Relaxed structures: C14H10

Hydrostatic pressure was applied to C14H10. The atoms and the lattice relaxed at each pressure.

C14H10 (P21), relaxed in HSE06+D3(BJ) (our DFT code):
{"group": "P2_1", "cell": {"a": 8.429, "b": 5.907, "c": 9.28, "beta": 97.2}, "sites": [["C", "2a", 0.032, 0.7578, 0.7334], ["C", "2a", 0.0713, 0.926, 0.638], ["C", "2a", 0.0908, 0.7668, 0.8783], ["C", "2a", 0.167, 0.1033, 0.6903], ["C", "2a", 0.1899, 0.9449, 0.9348], ["C", "2a", 0.2263, 0.1178, 0.8383], ["C", "2a", 0.2292, 0.7925, 0.1887], ["C", "2a", 0.2545, 0.9598, 0.0864], ["C", "2a", 0.2937, 0.8125, 0.3318], ["C", "2a", 0.3224, 0.3052, 0.8918], ["C", "2a", 0.3481, 0.1505, 0.1346], ["C", "2a", 0.3797, 0.3219, 0.034], ["C", "2a", 0.3855, 0.0021, 0.379], ["C", "2a", 0.4117, 0.1681, 0.2814], ["H", "2a", 0.0264, 0.9164, 0.5237], ["H", "2a", 0.0456, 0.1193, 0.306], ["H", "2a", 0.0592, 0.6336, 0.949], ["H", "2a", 0.1583, 0.6444, 0.156], ["H", "2a", 0.1984, 0.2356, 0.6181], ["H", "2a", 0.2715, 0.6814, 0.4083], ["H", "2a", 0.3485, 0.4348, 0.8159], ["H", "2a", 0.4346, 0.0186, 0.4919], ["H", "2a", 0.4516, 0.4658, 0.0739], ["H", "2a", 0.4835, 0.3153, 0.3151]]}

C14H10 (P21), relaxed in optB88-vdW (SIESTA):
{"group": "P2_1", "cell": {"a": 8.196, "b": 5.803, "c": 9.253, "beta": 95.44}, "sites": [["C", "2a", 0.0282, 0.747, 0.7296], ["C", "2a", 0.0698, 0.9233, 0.6318], ["C", "2a", 0.0879, 0.7557, 0.8774], ["C", "2a", 0.1677, 0.1097, 0.6845], ["C", "2a", 0.1892, 0.942, 0.9341], ["C", "2a", 0.2265, 0.1244, 0.8353], ["C", "2a", 0.2288, 0.7806, 0.1922], ["C", "2a", 0.2546, 0.9565, 0.0876], ["C", "2a", 0.296, 0.801, 0.3376], ["C", "2a", 0.3227, 0.3213, 0.8888], ["C", "2a", 0.3492, 0.1574, 0.1359], ["C", "2a", 0.3809, 0.3381, 0.034], ["C", "2a", 0.3901, 0.9996, 0.3846], ["C", "2a", 0.4155, 0.1754, 0.2846], ["H", "2a", 0.0244, 0.9133, 0.5147], ["H", "2a", 0.0516, 0.1007, 0.31], ["H", "2a", 0.0549, 0.615, 0.9505], ["H", "2a", 0.1547, 0.625, 0.16], ["H", "2a", 0.2019, 0.2492, 0.61], ["H", "2a", 0.2725, 0.6628, 0.4169], ["H", "2a", 0.3489, 0.4586, 0.8105], ["H", "2a", 0.4415, 0.0167, 0.4998], ["H", "2a", 0.4532, 0.4907, 0.075], ["H", "2a", 0.4901, 0.3306, 0.3175]]}

C14H10 (P21), at 1.5 GPa, relaxed in r2SCAN+D3(BJ) (our DFT code):
{"group": "P2_1", "cell": {"a": 8.024, "b": 5.702, "c": 9.032, "beta": 96.07}, "sites": [["C", "2a", 0.028, 0.7472, 0.7262], ["C", "2a", 0.0696, 0.9225, 0.6283], ["C", "2a", 0.0877, 0.7561, 0.8749], ["C", "2a", 0.1676, 0.1082, 0.6818], ["C", "2a", 0.1893, 0.9417, 0.9327], ["C", "2a", 0.2266, 0.1234, 0.8336], ["C", "2a", 0.2298, 0.7816, 0.1929], ["C", "2a", 0.2548, 0.9569, 0.0878], ["C", "2a", 0.2978, 0.8023, 0.3392], ["C", "2a", 0.3234, 0.3197, 0.8882], ["C", "2a", 0.3494, 0.1578, 0.1369], ["C", "2a", 0.3812, 0.3373, 0.0342], ["C", "2a", 0.3913, 0.0012, 0.3867], ["C", "2a", 0.4157, 0.1763, 0.2867], ["H", "2a", 0.0247, 0.9116, 0.5114], ["H", "2a", 0.0519, 0.1032, 0.3138], ["H", "2a", 0.0552, 0.6169, 0.9474], ["H", "2a", 0.157, 0.6271, 0.1601], ["H", "2a", 0.2015, 0.2464, 0.6082], ["H", "2a", 0.2757, 0.6653, 0.4179], ["H", "2a", 0.3496, 0.4549, 0.8102], ["H", "2a", 0.4426, 0.019, 0.5016], ["H", "2a", 0.4535, 0.4879, 0.0755], ["H", "2a", 0.4895, 0.3301, 0.3197]]}

C14H10 (P21), at 1.5 GPa, relaxed in rVV10 (our DFT code):
{"group": "P2_1", "cell": {"a": 8.043, "b": 5.743, "c": 9.043, "beta": 96.05}, "sites": [["C", "2a", 0.0278, 0.7466, 0.7251], ["C", "2a", 0.0685, 0.9224, 0.6268], ["C", "2a", 0.0879, 0.7556, 0.8745], ["C", "2a", 0.1664, 0.1083, 0.6804], ["C", "2a", 0.1891, 0.9417, 0.9326], ["C", "2a", 0.2261, 0.1235, 0.8329], ["C", "2a", 0.2308, 0.7816, 0.194], ["C", "2a", 0.2552, 0.957, 0.0883], ["C", "2a", 0.2991, 0.8022, 0.3409], ["C", "2a", 0.3226, 0.32, 0.8877], ["C", "2a", 0.3497, 0.1582, 0.1376], ["C", "2a", 0.3807, 0.3377, 0.0345], ["C", "2a", 0.3925, 0.0013, 0.3886], ["C", "2a", 0.4165, 0.1764, 0.2881], ["H", "2a", 0.0228, 0.9115, 0.5094], ["H", "2a", 0.0516, 0.1018, 0.3153], ["H", "2a", 0.0559, 0.6162, 0.9475], ["H", "2a", 0.1579, 0.6269, 0.161], ["H", "2a", 0.1997, 0.2467, 0.6063], ["H", "2a", 0.2773, 0.6652, 0.4201], ["H", "2a", 0.3484, 0.4553, 0.8092], ["H", "2a", 0.4439, 0.0193, 0.5042], ["H", "2a", 0.4527, 0.4887, 0.076], ["H", "2a", 0.4899, 0.3306, 0.3216]]}

C14H10 (P21), at 1.5 GPa, relaxed in HSE06+D3(BJ) (our DFT code):
{"group": "P2_1", "cell": {"a": 8.03, "b": 5.72, "c": 9.034, "beta": 96.15}, "sites": [["C", "2a", 0.0285, 0.7481, 0.7273], ["C", "2a", 0.0696, 0.9224, 0.6295], ["C", "2a", 0.0882, 0.7574, 0.8754], ["C", "2a", 0.1673, 0.107, 0.6827], ["C", "2a", 0.1894, 0.9424, 0.9329], ["C", "2a", 0.2266, 0.1223, 0.8341], ["C", "2a", 0.2301, 0.7834, 0.1925], ["C", "2a", 0.255, 0.9578, 0.0877], ["C", "2a", 0.2977, 0.8038, 0.3382], ["C", "2a", 0.3234, 0.3179, 0.8885], ["C", "2a", 0.3493, 0.1571, 0.1366], ["C", "2a", 0.3809, 0.3357, 0.0339], ["C", "2a", 0.391, 0.0015, 0.3858], ["C", "2a", 0.4154, 0.1754, 0.2861], ["H", "2a", 0.0243, 0.9117, 0.5128], ["H", "2a", 0.0512, 0.1043, 0.3125], ["H", "2a", 0.0558, 0.6191, 0.9481], ["H", "2a", 0.1573, 0.6296, 0.1595], ["H", "2a", 0.2008, 0.2445, 0.609], ["H", "2a", 0.2758, 0.6673, 0.4167], ["H", "2a", 0.3498, 0.4522, 0.8105], ["H", "2a", 0.4424, 0.019, 0.5007], ["H", "2a", 0.4534, 0.4858, 0.0749], ["H", "2a", 0.489, 0.3287, 0.3194]]}

C14H10 (P21), at 1.5 GPa, relaxed in optB88-vdW (SIESTA):
{"group": "P2_1", "cell": {"a": 7.915, "b": 5.691, "c": 9.083, "beta": 94.67}, "sites": [["C", "2a", 0.026, 0.7412, 0.7254], ["C", "2a", 0.0686, 0.9218, 0.6261], ["C", "2a", 0.0863, 0.7498, 0.8753], ["C", "2a", 0.1682, 0.1126, 0.6794], ["C", "2a", 0.1891, 0.9403, 0.9327], ["C", "2a", 0.2269, 0.1272, 0.8324], ["C", "2a", 0.2281, 0.7752, 0.1945], ["C", "2a", 0.2546, 0.9553, 0.0884], ["C", "2a", 0.2978, 0.7952, 0.3417], ["C", "2a", 0.3234, 0.3292, 0.8868], ["C", "2a", 0.3497, 0.1614, 0.1373], ["C", "2a", 0.3817, 0.3466, 0.0342], ["C", "2a", 0.3939, 0.9985, 0.3888], ["C", "2a", 0.418, 0.1795, 0.2876], ["H", "2a", 0.0224, 0.9114, 0.5074], ["H", "2a", 0.0531, 0.6058, 0.9497], ["H", "2a", 0.0548, 0.0913, 0.3147], ["H", "2a", 0.1518, 0.6169, 0.1622], ["H", "2a", 0.2039, 0.2556, 0.6039], ["H", "2a", 0.2738, 0.6537, 0.4223], ["H", "2a", 0.3494, 0.4696, 0.8072], ["H", "2a", 0.4474, 0.0158, 0.5051], ["H", "2a", 0.4541, 0.5029, 0.0762], ["H", "2a", 0.4946, 0.3379, 0.32]]}

C14H10 (P21), at 3 GPa, relaxed in r2SCAN+D3(BJ) (our DFT code):
{"group": "P2_1", "cell": {"a": 7.811, "b": 5.603, "c": 8.907, "beta": 95.36}, "sites": [["C", "2a", 0.0263, 0.7423, 0.7234], ["C", "2a", 0.069, 0.9212, 0.6242], ["C", "2a", 0.0864, 0.7511, 0.8737], ["C", "2a", 0.1681, 0.1107, 0.678], ["C", "2a", 0.1891, 0.9402, 0.9318], ["C", "2a", 0.227, 0.1258, 0.8315], ["C", "2a", 0.2295, 0.7767, 0.1947], ["C", "2a", 0.2548, 0.9557, 0.0884], ["C", "2a", 0.2991, 0.7974, 0.3421], ["C", "2a", 0.324, 0.3264, 0.8865], ["C", "2a", 0.3498, 0.1611, 0.1377], ["C", "2a", 0.3818, 0.3444, 0.034], ["C", "2a", 0.394, 0.0004, 0.3897], ["C", "2a", 0.4173, 0.18, 0.2887], ["H", "2a", 0.0237, 0.9098, 0.5063], ["H", "2a", 0.0535, 0.609, 0.9471], ["H", "2a", 0.0549, 0.0956, 0.3168], ["H", "2a", 0.1551, 0.6194, 0.162], ["H", "2a", 0.2034, 0.2518, 0.6037], ["H", "2a", 0.2767, 0.6577, 0.422], ["H", "2a", 0.3504, 0.4641, 0.8074], ["H", "2a", 0.4466, 0.0188, 0.5054], ["H", "2a", 0.4544, 0.4981, 0.0759], ["H", "2a", 0.4926, 0.3368, 0.3211]]}

C14H10 (P21), at 3 GPa, relaxed in rVV10 (VASP):
{"group": "P2_1", "cell": {"a": 7.831, "b": 5.613, "c": 8.922, "beta": 95.4}, "sites": [["C", "2a", 0.0256, 0.7409, 0.7217], ["C", "2a", 0.068, 0.9209, 0.6223], ["C", "2a", 0.0859, 0.7494, 0.8727], ["C", "2a", 0.1675, 0.1114, 0.6765], ["C", "2a", 0.1886, 0.9399, 0.9315], ["C", "2a", 0.2264, 0.1269, 0.8307], ["C", "2a", 0.2295, 0.7755, 0.1959], ["C", "2a", 0.2547, 0.9554, 0.0889], ["C", "2a", 0.3001, 0.796, 0.3441], ["C", "2a", 0.3233, 0.3286, 0.8862], ["C", "2a", 0.3496, 0.1623, 0.1387], ["C", "2a", 0.3814, 0.3465, 0.0347], ["C", "2a", 0.395, 0.0002, 0.3917], ["C", "2a", 0.4183, 0.1804, 0.2902], ["H", "2a", 0.0223, 0.9094, 0.5038], ["H", "2a", 0.0531, 0.6069, 0.9466], ["H", "2a", 0.0553, 0.0931, 0.3189], ["H", "2a", 0.1547, 0.6177, 0.1629], ["H", "2a", 0.2028, 0.2533, 0.6018], ["H", "2a", 0.2776, 0.6554, 0.4241], ["H", "2a", 0.3496, 0.4669, 0.8066], ["H", "2a", 0.4478, 0.0186, 0.508], ["H", "2a", 0.4541, 0.501, 0.077], ["H", "2a", 0.4936, 0.338, 0.3231]]}

C14H10 (P21), at 3 GPa, relaxed in HSE06+D3(BJ) (our DFT code):
{"group": "P2_1", "cell": {"a": 7.805, "b": 5.612, "c": 8.905, "beta": 95.46}, "sites": [["C", "2a", 0.0265, 0.743, 0.7241], ["C", "2a", 0.069, 0.9211, 0.6251], ["C", "2a", 0.0867, 0.7519, 0.8739], ["C", "2a", 0.1679, 0.1099, 0.6787], ["C", "2a", 0.1889, 0.9409, 0.9319], ["C", "2a", 0.2269, 0.125, 0.8319], ["C", "2a", 0.2297, 0.7778, 0.1943], ["C", "2a", 0.255, 0.9563, 0.0883], ["C", "2a", 0.2992, 0.7984, 0.3414], ["C", "2a", 0.3239, 0.3253, 0.8869], ["C", "2a", 0.3497, 0.1606, 0.1376], ["C", "2a", 0.3817, 0.3435, 0.034], ["C", "2a", 0.394, 0.0005, 0.389], ["C", "2a", 0.4175, 0.1792, 0.2884], ["H", "2a", 0.0234, 0.9098, 0.5072], ["H", "2a", 0.0538, 0.6105, 0.9476], ["H", "2a", 0.0547, 0.0964, 0.3159], ["H", "2a", 0.1552, 0.621, 0.1614], ["H", "2a", 0.2029, 0.2506, 0.6043], ["H", "2a", 0.2769, 0.6589, 0.4211], ["H", "2a", 0.3505, 0.4625, 0.8078], ["H", "2a", 0.4468, 0.0186, 0.5048], ["H", "2a", 0.4546, 0.497, 0.0757], ["H", "2a", 0.4926, 0.3356, 0.321]]}

C14H10 (P21), at 3 GPa, relaxed in optB88-vdW (SIESTA):
{"group": "P2_1", "cell": {"a": 7.756, "b": 5.583, "c": 8.982, "beta": 94.24}, "sites": [["C", "2a", 0.0251, 0.7367, 0.7225], ["C", "2a", 0.0688, 0.921, 0.6224], ["C", "2a", 0.0853, 0.7452, 0.8739], ["C", "2a", 0.1694, 0.1156, 0.6763], ["C", "2a", 0.1891, 0.939, 0.9318], ["C", "2a", 0.2264, 0.7708, 0.196], ["C", "2a", 0.2277, 0.1298, 0.8308], ["C", "2a", 0.254, 0.9542, 0.089], ["C", "2a", 0.2977, 0.7901, 0.3442], ["C", "2a", 0.3248, 0.3355, 0.8858], ["C", "2a", 0.3495, 0.1644, 0.1384], ["C", "2a", 0.383, 0.3529, 0.0346], ["C", "2a", 0.395, 0.9974, 0.3915], ["C", "2a", 0.4185, 0.1829, 0.2899], ["H", "2a", 0.0222, 0.9103, 0.5029], ["H", "2a", 0.0514, 0.5984, 0.9489], ["H", "2a", 0.0567, 0.084, 0.318], ["H", "2a", 0.1486, 0.61, 0.1633], ["H", "2a", 0.2063, 0.262, 0.6007], ["H", "2a", 0.2734, 0.6455, 0.4255], ["H", "2a", 0.3518, 0.4781, 0.8053], ["H", "2a", 0.4496, 0.0151, 0.5085], ["H", "2a", 0.4563, 0.5117, 0.0774], ["H", "2a", 0.4966, 0.3441, 0.3217]]}

C14H10 (P21), at 6 GPa, relaxed in r2SCAN+D3(BJ) (our DFT code):
{"group": "P2_1", "cell": {"a": 7.548, "b": 5.458, "c": 8.761, "beta": 94.54}, "sites": [["C", "2a", 0.0237, 0.7359, 0.7196], ["C", "2a", 0.0681, 0.9199, 0.6193], ["C", "2a", 0.0848, 0.7441, 0.8717], ["C", "2a", 0.169, 0.1151, 0.6738], ["C", "2a", 0.1887, 0.9385, 0.9306], ["C", "2a", 0.2273, 0.13, 0.8292], ["C", "2a", 0.2279, 0.7692, 0.197], ["C", "2a", 0.254, 0.9532, 0.0892], ["C", "2a", 0.3005, 0.7901, 0.3456], ["C", "2a", 0.3245, 0.3367, 0.885], ["C", "2a", 0.3494, 0.1649, 0.139], ["C", "2a", 0.3821, 0.3544, 0.0347], ["C", "2a", 0.3975, 0.9989, 0.393], ["C", "2a", 0.4194, 0.1844, 0.291], ["H", "2a", 0.0222, 0.9076, 0.5001], ["H", "2a", 0.0512, 0.5981, 0.9462], ["H", "2a", 0.0595, 0.0856, 0.3208], ["H", "2a", 0.1509, 0.6084, 0.1641], ["H", "2a", 0.2064, 0.2605, 0.5988], ["H", "2a", 0.2771, 0.6465, 0.4267], ["H", "2a", 0.3511, 0.4779, 0.8046], ["H", "2a", 0.4523, 0.0174, 0.5094], ["H", "2a", 0.4554, 0.5124, 0.0773], ["H", "2a", 0.4975, 0.3448, 0.3224]]}

C14H10 (P21), at 6 GPa, relaxed in optB88-vdW (SIESTA):
{"group": "P2_1", "cell": {"a": 7.451, "b": 5.478, "c": 8.855, "beta": 93.52}, "sites": [["C", "2a", 0.0244, 0.7323, 0.7184], ["C", "2a", 0.0694, 0.9213, 0.618], ["C", "2a", 0.0844, 0.7397, 0.8716], ["C", "2a", 0.1713, 0.1207, 0.6732], ["C", "2a", 0.1889, 0.9379, 0.931], ["C", "2a", 0.2246, 0.7647, 0.1976], ["C", "2a", 0.2282, 0.1336, 0.8295], ["C", "2a", 0.2533, 0.9528, 0.0899], ["C", "2a", 0.2992, 0.7828, 0.3467], ["C", "2a", 0.3254, 0.344, 0.8858], ["C", "2a", 0.3489, 0.1681, 0.1404], ["C", "2a", 0.3835, 0.3611, 0.0363], ["C", "2a", 0.3995, 0.9941, 0.3943], ["C", "2a", 0.4209, 0.1856, 0.2925], ["H", "2a", 0.0221, 0.9103, 0.4975], ["H", "2a", 0.0495, 0.5897, 0.9471], ["H", "2a", 0.0588, 0.0764, 0.3227], ["H", "2a", 0.1443, 0.6013, 0.1642], ["H", "2a", 0.2101, 0.2715, 0.5977], ["H", "2a", 0.2741, 0.6347, 0.4286], ["H", "2a", 0.353, 0.4893, 0.8046], ["H", "2a", 0.4575, 0.0109, 0.5115], ["H", "2a", 0.4578, 0.5229, 0.0804], ["H", "2a", 0.4971, 0.8488, 0.6767]]}
